ZrNbFe2As2 (Pmn21)

ZrNbFe2As2 was built from ZrFeP (Pnma) by replacing 50% of the Zr by Nb in an ordered pattern, then replacing P by As.

The geometry is from r2SCAN (our DFT code, 500 eV cutoff) under symmetry constraints. Single-point runs followed with the hybrid HSE06 (our DFT code). Values from PBEsol (our DFT code) and the machine-learned potential PET-OMat-S follow a separate relaxation.

Computing times, on virtual CPUs of a shared AMD EPYC server
Method | k-points | One run
r2SCAN (our DFT code) | 6×9×5 | 2.4 min on 1 CPU
r2SCAN (VASP) | 6×9×5 | not given
PBEsol (our DFT code) | 6×9×5 | 93 s on 1 CPU
SCAN (VASP) | 6×9×5 | not given
MS0 (VASP) | 6×9×5 | not given
HSE06 (our DFT code) | 6×9×5 | 82 s on 12 CPUs
HSE03 (our DFT code) | 6×9×5 | 86 s on 12 CPUs
PET-OMat-S | n/a | under 1 s on 1 CPU
One run is the wall time to compute the 12-atom cell from scratch, at fixed geometry with those k-points, plus any analysis of its bands, orbitals and charges, which differs between methods.

The properties listed below are for a state with no moment on Fe. HSE06 tends to make a metal's bands too wide and its moments too large, so a GGA is often nearer to measurement. The density of states is a broadened average over interpolated bands, and can be 20% or more from the value at the Fermi level itself.

data_ZrNbFe2As2
_symmetry_space_group_name_H-M 'Pmn21'
_symmetry_Int_Tables_number 31
_cell_length_a 3.811
_cell_length_b 6.389
_cell_length_c 7.103
_cell_angle_alpha 90
_cell_angle_beta 90
_cell_angle_gamma 90
loop_
_atom_site_label
_atom_site_fract_x
_atom_site_fract_y
_atom_site_fract_z
As1 0 0.0292 0.1125
As2 0 0.5221 0.3843
Fe1 0 0.8903 0.4388
Fe2 0 0.3919 0.064
Nb1 0 0.7653 0.8136
Zr1 0 0.2633 0.6869

Property | r2SCAN | HSE06 | PBEsol | PET-OMat-S
Formation energy (eV/atom) | −0.508 | n/a | −0.725 | −0.606
Volume per atom (Å³) | 14.41 | n/a | 14.15 | 14.68
Bulk modulus (GPa) | n/a | n/a | n/a | 186
Density of states within 0.4 eV of E_F (states/eV per atom) | 0.66 | 0.44 | 0.74 | n/a

It has no band gap in r2SCAN, and the states at the Fermi level are mainly Fe d. It has none in HSE06 or HSE03 either.

At 0 K, PET-OMat-S finds no imaginary vibration in a supercell of 48 atoms.